Relaxed structures: Ga3Al3P5As

A uniaxial stress strained Ga3Al3P5As along [100]. Positive strain is tensile. Indices refer to the conventional cell of the ordered crystal (Pmm2). On the tetragonal axes of the simpler crystal in which P and As aren't told apart, [100] is of the type <100>. The atoms and the rest of the lattice relaxed, so that the only stress is the imposed one.

Ga3Al3P5As (Pmm2), -1% uniaxial strain along [100], relaxed in PBE (VASP):
{"group": "Pmm2", "cell": {"a": 3.885, "b": 11.776, "c": 5.557}, "sites": [["Al", "1d", 0.5, 0.5, 0.4983], ["Al", "2h", 0.5, 0.1727, 0.4973], ["As", "1c", 0.5, 0, 0.7475], ["Ga", "1a", 0, 0, 0.0148], ["Ga", "2g", 0, 0.3346, 0.9983], ["P", "1b", 0, 0.5, 0.2497], ["P", "2g", 0, 0.17, 0.251], ["P", "2h", 0.5, 0.3359, 0.7483]]}

Ga3Al3P5As (Pmm2), -0.5% uniaxial strain along [100], relaxed in PBE (VASP):
{"group": "Pmm2", "cell": {"a": 3.904, "b": 11.774, "c": 5.544}, "sites": [["Al", "1d", 0.5, 0.5, 0.498], ["Al", "2h", 0.5, 0.1727, 0.4969], ["As", "1c", 0.5, 0, 0.7478], ["Ga", "1a", 0, 0, 0.0145], ["Ga", "2g", 0, 0.3346, 0.9979], ["P", "1b", 0, 0.5, 0.2501], ["P", "2g", 0, 0.17, 0.2514], ["P", "2h", 0.5, 0.3359, 0.7486]]}

Ga3Al3P5As (Pmm2), +0.5% uniaxial strain along [100], relaxed in PBE (VASP):
{"group": "Pmm2", "cell": {"a": 3.944, "b": 11.772, "c": 5.52}, "sites": [["Al", "1d", 0.5, 0.5, 0.4973], ["Al", "2h", 0.5, 0.1727, 0.4961], ["As", "1c", 0.5, 0, 0.7484], ["Ga", "1a", 0, 0, 0.0137], ["Ga", "2g", 0, 0.3346, 0.9973], ["P", "1b", 0, 0.5, 0.2509], ["P", "2g", 0, 0.1699, 0.2523], ["P", "2h", 0.5, 0.3359, 0.7491]]}

Ga3Al3P5As (Pmm2), +1% uniaxial strain along [100], relaxed in PBE (VASP):
{"group": "Pmm2", "cell": {"a": 3.963, "b": 11.771, "c": 5.507}, "sites": [["Al", "1d", 0.5, 0.5, 0.497], ["Al", "2h", 0.5, 0.1727, 0.4957], ["As", "1c", 0.5, 0, 0.7487], ["Ga", "1a", 0, 0, 0.0134], ["Ga", "2g", 0, 0.3346, 0.997], ["P", "1b", 0, 0.5, 0.2513], ["P", "2g", 0, 0.1699, 0.2527], ["P", "2h", 0.5, 0.3358, 0.7494]]}

Ga3Al3P5As (Pmm2), +1% uniaxial strain along [100], other dimensions held, relaxed in PBE (VASP):
{"group": "Pmm2", "cell": {"a": 3.963, "b": 11.771, "c": 5.534}, "sites": [["Al", "1d", 0.5, 0.5, 0.497], ["Al", "2h", 0.5, 0.1727, 0.4958], ["As", "1c", 0.5, 0, 0.7488], ["Ga", "1a", 0, 0, 0.0133], ["Ga", "2g", 0, 0.3346, 0.997], ["P", "1b", 0, 0.5, 0.2513], ["P", "2g", 0, 0.1699, 0.2527], ["P", "2h", 0.5, 0.3358, 0.7493]]}
